Triclinic ZnPSeS2 from first principles

This crystal was derived from ZnPS3 (R-3) by replacing 33.3% of the S by Se in an ordered pattern.

How was it computed?
Structure relaxed by HSE06+D3 in the program VASP. Also run on that structure: the hybrid DD-RSH-CAM (VASP). Relaxed separately: r2SCAN+D3(BJ) (our DFT code).

Computing times, on virtual CPUs of a shared AMD EPYC server
Method | k-points | One run
HSE06+D3 (VASP) | 2×2×2 | not given
r2SCAN+D3(BJ) (our DFT code) | 5×5×5 | 2.2 min on 1 CPU
DD-RSH-CAM (VASP) | 3×3×3 | not given
G0W0@r2SCAN (VASP) | 3×3×3 | not given
One run is the wall time to compute the 10-atom cell from scratch, at fixed geometry with those k-points, plus any analysis of its bands, orbitals and charges, which differs between methods. One run of DD-RSH-CAM (VASP) leaves out the run for its permittivity. Semilocal runs correct the energies, forces and stresses of HSE06+D3 (VASP) for a coarse k-mesh, and a single run's time leaves them out.

The formation energy's elemental references include orthorhombic P and the S8 molecule. HSE06+D3 (VASP): In tests on layered crystals, this functional mostly had a layer's own lattice within 1%, but put the layers 2 to 3% too far apart. DD-RSH-CAM is a range-separated dielectric-dependent hybrid on PBE, with full exact exchange at short range and a share 1/ε∞ at long range. Its range is here the published mean, and isn't fitted. By the cell's electronic permittivity in r2SCAN, 1/ε∞ is 15.9%. The HSE06+D3 k-mesh is coarse, which can put its gap about 0.1 eV off.

What does the calculation predict?
Property | HSE06+D3 | r2SCAN+D3(BJ) | DD-RSH-CAM
Band gap (eV) | 2.93 | 2.24 | 3.36
Formation energy (eV/atom) | n/a | −0.523 | n/a
Volume per atom (Å³) | 21.17 | 20.65 | n/a
Harmonic-mean electron mass (m_e) | n/a | 0.281 | n/a

In HSE06+D3 the gap is indirect. rVV10 in our DFT code disagrees on the band gap, giving 1.40 eV. evGW0@PBEsol in the program VASP has no result, as its cycles of GW didn't settle.

What is known of its stability?
At 0 K, HSE06+D3 finds no imaginary vibration at the zone centre. Its HSE06+D3 energy of mixing from ZnPS3 and ZnPSe3 in the R-3 structure is +3 meV/atom.

Where are the atoms?
{"space_group": "P-1 (No. 2)", "abc_angstrom": [6.022, 6.034, 7.444], "angles": [66.93, 68.09, 60.87], "sites": [["P", "2i", 0.5561, 0.5478, 0.3361], ["Se", "2i", 0.2403, 0.921, 0.2428], ["S", "2i", 0.101, 0.4202, 0.7368], ["S", "2i", 0.5718, 0.2509, 0.2633], ["Zn", "2i", 0.168, 0.1683, 0.4986]]}

Zn has 4 S at 2.56 to 2.59 and 2 Se at 2.64 to 2.65 Å.